Cubic NaScTi2O6 from first principles

This crystal was built from NaLaTi2O6 (Fm-3m; itself made from NaLaHf2O6 by substitution) by replacing La by Sc.

How was it computed?
PBEsol: plane-wave DFT (VASP), gave the structure
SevenNet-0+D3(BJ): machine-learned potential, relaxed for itself

Computing times, on virtual CPUs of a shared Intel Xeon server
Method | k-points | One run
PBEsol (VASP) | 6×6×6 | 81 s on 1 CPU
SevenNet-0+D3(BJ) | n/a | under 1 s on 1 CPU
One run is the wall time to compute the 10-atom cell from scratch, at fixed geometry with those k-points, plus any analysis of its bands, orbitals and charges, which differs between methods.

A machine-learned potential finds that this structure, once disturbed, distorts and gains at least 308 meV per atom.

What does the calculation predict?
Property | PBEsol | SevenNet-0+D3(BJ)
Band gap (eV) | 1.19 | n/a
Formation energy (eV/atom) | −2.789 | −2.795
Volume per atom (Å³) | 11.00 | 11.12
Bulk modulus (GPa) | 195 | 203
Harmonic-mean electron mass (m_e) | 0.536 | n/a
Shear modulus (GPa) | 97 | 95
Debye temperature from elasticity (K) | 741 | 738
Highest TO phonon at Γ (cm⁻¹) | 927 | 931

In PBEsol the gap is direct; the valence edge is mainly O p; the conduction edge is mainly Sc d and Ti d.

What is known of its stability?
At 0 K, PBEsol finds it unstable, with imaginary vibration at the zone centre (down to 342i cm⁻¹).

Where are the atoms?
{"space_group": "Fm-3m (No. 225)", "abc_angstrom": [7.605, 7.605, 7.605], "angles": [90, 90, 90], "sites": [["O", "24d", 0, 0.25, 0.25], ["Na", "4b", 0, 0, 0.5], ["Ti", "8c", 0.25, 0.25, 0.25], ["Sc", "4a", 0, 0, 0]]}

Ti has 6 O at 1.90 Å.